Relaxed structures: SnSiGe2

Biaxial strain was applied to SnSiGe2 in the (0001) plane. Positive strain is tensile. Indices refer to the conventional cell of the ordered crystal (R3m). On the cubic axes of the simpler crystal in which Si and Sn aren't told apart, (0001) is of the type {111}. The atoms and the rest of the lattice relaxed, so that the only stress is the imposed one.

SnSiGe2 (R3m), +1% biaxial strain in the (0001) plane, relaxed in PBE (VASP):
{"group": "R3m", "cell": {"a": 4.215, "c": 20.444}, "sites": [["Ge", "3a", 0, 0, 0.1184], ["Ge", "3a", 0, 0, 0.6315], ["Si", "3a", 0, 0, 0.0002], ["Sn", "3a", 0, 0, 0.4999]]}

SnSiGe2 (R3m), +2% biaxial strain in the (0001) plane, relaxed in PBE (VASP):
{"group": "R3m", "cell": {"a": 4.256, "c": 20.37}, "sites": [["Ge", "3a", 0, 0, 0.3684], ["Ge", "3a", 0, 0, 0.8812], ["Si", "3a", 0, 0, 0.9999], ["Sn", "3a", 0, 0, 0.5005]]}

SnSiGe2 (R3m), +3% biaxial strain in the (0001) plane, relaxed in PBE (VASP):
{"group": "R3m", "cell": {"a": 4.298, "c": 20.298}, "sites": [["Ge", "3a", 0, 0, 0.1192], ["Ge", "3a", 0, 0, 0.6318], ["Si", "3a", 0, 0, 0], ["Sn", "3a", 0, 0, 0.499]]}

SnSiGe2 (R3m), +3% biaxial strain in the (0001) plane, other dimensions held, relaxed in PBE (VASP):
{"group": "R3m", "cell": {"a": 4.298, "c": 20.525}, "sites": [["Ge", "3a", 0, 0, 0.1189], ["Ge", "3a", 0, 0, 0.6316], ["Si", "3a", 0, 0, 0.0003], ["Sn", "3a", 0, 0, 0.4993]]}
